Relaxed structures: Pt2SSe2Te

In Pt2SSe2Te, one S atom in 6 was replaced by P or Cl. All runs used one cell of 36 atoms, in which the atoms and the lattice relaxed.

P substituting for S in Pt2SSe2Te (Cm), 1 in 6, relaxed in PBEsol:
36
Lattice="-2.7398 5.6797 -5.323 -2.7398 -5.6797 -5.323 -11.7081 0 0.8857" pbc="T T T"
S -7.486 -0.011 -9.279
Te -10.65 -0.019 -8.593
Pt -7.063 -1.893 -7.789
Pt -7.074 1.891 -7.798
Pt -12.951 0.002 -7.351
Se -9.298 -1.893 -6.489
Se -9.3 1.893 -6.496
Se -6.523 3.786 -6.257
Se -6.546 -3.788 -6.241
Se -6.546 0.001 -6.241
Se -15.128 -3.799 -6.014
Se -15.128 0.013 -6.014
Se -15.112 3.786 -6.017
Se -12.404 -1.893 -5.838
Se -12.347 1.941 -5.746
Pt -2.771 -1.893 -5.34
Pt -2.752 1.905 -5.321
Pt -2.752 5.668 -5.321
Pt -8.66 -3.785 -4.916
Pt -8.66 -0.002 -4.916
Pt -8.699 3.786 -4.922
S -4.752 -1.893 -3.957
S -4.746 1.904 -3.956
Te -1.988 -3.783 -3.687
Te -1.988 -0.003 -3.687
Te -1.941 3.786 -3.683
S -10.628 -3.777 -3.505
S -10.628 -0.009 -3.505
P -10.631 3.786 -3.483
Te -7.86 -1.893 -3.27
Te -7.911 1.912 -3.27
Pt -4.334 0.002 -2.475
Pt -10.177 -1.893 -2.012
Pt -10.211 1.891 -2.028
Se -6.561 0 -1.173
Se -9.608 -0.048 -0.422

Cl substituting for S in Pt2SSe2Te (Cm), 1 in 6, relaxed in PBEsol:
36
Lattice="-2.8123 5.6852 -5.3257 -2.8123 -5.6852 -5.3257 -11.8916 0 0.8251" pbc="T T T"
S -7.649 0.006 -9.291
Te -10.844 -0.013 -8.6
Pt -7.244 -1.895 -7.803
Pt -7.21 1.895 -7.806
Pt -13.19 0.066 -7.375
Se -9.473 -1.895 -6.515
Se -9.429 1.894 -6.523
Se -6.646 3.79 -6.264
Se -6.701 -3.786 -6.25
Se -6.701 -0.004 -6.25
Se -15.396 -3.803 -6.097
Se -15.396 0.013 -6.097
Se -15.415 3.79 -6.079
Se -12.664 -1.895 -5.891
Se -12.631 1.907 -5.814
Pt -2.86 -1.895 -5.353
Pt -2.846 1.9 -5.325
Pt -2.846 5.681 -5.325
Pt -8.738 3.79 -4.997
Pt -8.805 -3.786 -4.926
Pt -8.805 -0.005 -4.926
S -4.837 -1.895 -3.967
S -4.836 1.889 -3.965
Te -2.054 -3.778 -3.693
Te -2.054 -0.012 -3.693
Cl -10.937 3.79 -3.738
Te -2.091 3.79 -3.658
S -10.781 -3.763 -3.539
S -10.781 -0.027 -3.539
Te -8.004 -1.895 -3.277
Te -8.032 1.908 -3.274
Pt -4.397 0 -2.48
Pt -10.347 -1.895 -2.044
Pt -10.378 1.829 -2.05
Se -6.616 0.001 -1.197
Se -9.819 -0.012 -0.488
